Relaxed structures: Cd2Zn5Te7

In Cd2Zn5Te7, every Te atom was replaced by S or Se. Each began in the structure of Cd2Zn5Te7, and the atoms and the lattice relaxed within its symmetry.

Cd2Zn5S7 (R3m), relaxed in PBEsol (VASP):
{"group": "R3m", "cell": {"a": 3.87, "c": 67.132}, "sites": [["Cd", "3a", 0, 0, 0.4986], ["Cd", "3a", 0, 0, 0.6426], ["S", "3a", 0, 0, 0.0369], ["S", "3a", 0, 0, 0.181], ["S", "3a", 0, 0, 0.325], ["S", "3a", 0, 0, 0.4612], ["S", "3a", 0, 0, 0.6052], ["S", "3a", 0, 0, 0.749], ["S", "3a", 0, 0, 0.893], ["Zn", "3a", 0, 0, 0.0714], ["Zn", "3a", 0, 0, 0.2154], ["Zn", "3a", 0, 0, 0.3594], ["Zn", "3a", 0, 0, 0.7836], ["Zn", "3a", 0, 0, 0.9275]]}

Cd2Zn5Se7 (R3m), relaxed in PBEsol (VASP):
{"group": "R3m", "cell": {"a": 4.066, "c": 70.361}, "sites": [["Cd", "3a", 0, 0, 0.4988], ["Cd", "3a", 0, 0, 0.6426], ["Se", "3a", 0, 0, 0.0368], ["Se", "3a", 0, 0, 0.1808], ["Se", "3a", 0, 0, 0.3246], ["Se", "3a", 0, 0, 0.4615], ["Se", "3a", 0, 0, 0.6053], ["Se", "3a", 0, 0, 0.7491], ["Se", "3a", 0, 0, 0.8929], ["Zn", "3a", 0, 0, 0.0715], ["Zn", "3a", 0, 0, 0.2154], ["Zn", "3a", 0, 0, 0.3592], ["Zn", "3a", 0, 0, 0.7838], ["Zn", "3a", 0, 0, 0.9276]]}
